Relaxed structures: MgW

Films of MgW with (100) faces were cut to different thicknesses. Each has the bulk's composition, and bare surfaces. The in-plane lattice was held at the bulk's, and all atoms relaxed.

MgW (Cmmm), relaxed in PBE (VASP):
{"group": "Cmmm", "cell": {"a": 3.347, "b": 4.308, "c": 4.747}, "sites": [["Mg", "2d", 0, 0, 0.5], ["W", "2b", 0, 0.5, 0]]}

The (100) surface of MgW (Cmmm), 6.7 Å film, relaxed in PBE (VASP):
8
Lattice="4.7474 0 0 0 4.308 0 0 0 18.0406" pbc="T T F"
Mg 2.374 3.231 6.257
W 0 1.077 6.772
Mg 2.374 1.077 8.124
W 0 3.231 8.184
W 0 1.077 9.856
Mg 2.374 3.231 9.917
W 0 3.231 11.269
Mg 2.374 1.077 11.784

The (100) surface of MgW (Cmmm), 8.4 Å film, relaxed in PBE (VASP):
10
Lattice="4.7474 0 0 0 4.308 0 0 0 19.7209" pbc="T T F"
Mg 2.373 3.231 6.277
W 0 1.077 6.786
Mg 2.373 1.077 8.151
W 0 3.231 8.205
W 0 1.077 9.86
Mg 2.373 3.231 9.86
W 0 3.231 11.516
Mg 2.373 1.077 11.57
W 0 1.077 12.934
Mg 2.373 3.231 13.443

The (100) surface of MgW (Cmmm), 10.1 Å film, relaxed in PBE (VASP):
12
Lattice="4.7474 0 0 0 4.308 0 0 0 21.4011" pbc="T T F"
Mg 2.373 3.231 6.293
W 0 1.077 6.786
Mg 2.373 1.077 8.158
W 0 3.231 8.205
W 0 1.077 9.892
Mg 2.373 3.231 9.877
Mg 2.373 1.077 11.524
W 0 3.231 11.509
W 0 1.077 13.196
Mg 2.373 3.231 13.243
W 0 3.231 14.615
Mg 2.373 1.077 15.108

The (100) surface of MgW (Cmmm), 11.8 Å film, relaxed in PBE (VASP):
14
Lattice="4.7474 0 0 0 4.308 0 0 0 23.0813" pbc="T T F"
Mg 2.373 3.231 6.285
W 0 1.077 6.79
Mg 2.373 1.077 8.158
W 0 3.231 8.207
W 0 1.077 9.874
Mg 2.373 3.231 9.883
Mg 2.373 1.077 11.541
W 0 3.231 11.541
W 0 1.077 13.208
Mg 2.373 3.231 13.199
Mg 2.373 1.077 14.923
W 0 3.231 14.875
W 0 1.077 16.291
Mg 2.373 3.231 16.796
